Relaxed structures: WMoO6

In WMoO6, a fraction x of the W atoms was replaced by Te. Every composition used one cell of 16 atoms with 2 of these sites, and the atoms and the lattice relaxed.

WTeMo2O12 (P4), unstable to distortion according to a learned potential, relaxed in RPBE (VASP):
{"group": "P4", "cell": {"a": 5.349, "c": 7.843}, "sites": [["Mo", "1a", 0, 0, 0.2213], ["Mo", "1a", 0, 0, 0.7199], ["O", "1a", 0, 0, 0.0035], ["O", "1a", 0, 0, 0.5017], ["O", "1b", 0.5, 0.5, 0.0027], ["O", "1b", 0.5, 0.5, 0.5062], ["O", "4d", 0.2053, 0.7097, 0.2541], ["O", "4d", 0.2164, 0.2799, 0.7531], ["Te", "1b", 0.5, 0.5, 0.2576], ["W", "1b", 0.5, 0.5, 0.7581]]}

TeMoO6 (P4cc), unstable to distortion according to a learned potential, relaxed in RPBE (VASP):
{"group": "P4cc", "cell": {"a": 5.315, "c": 7.861}, "sites": [["Mo", "2a", 0, 0, 0.2203], ["O", "2a", 0, 0, 0.0035], ["O", "2b", 0.5, 0.5, 0.0029], ["O", "8d", 0.1991, 0.2956, 0.755], ["Te", "2b", 0.5, 0.5, 0.2532]]}

TeMoO6 (P4cc), unstable to distortion according to a learned potential, relaxed in r2SCAN (our DFT code):
{"group": "P4cc", "cell": {"a": 5.212, "c": 7.7}, "sites": [["Mo", "2a", 0, 0, 0.2216], ["O", "2a", 0, 0, 0.0002], ["O", "2b", 0.5, 0.5, 0.0043], ["O", "8d", 0.1953, 0.3023, 0.7548], ["Te", "2b", 0.5, 0.5, 0.2549]]}
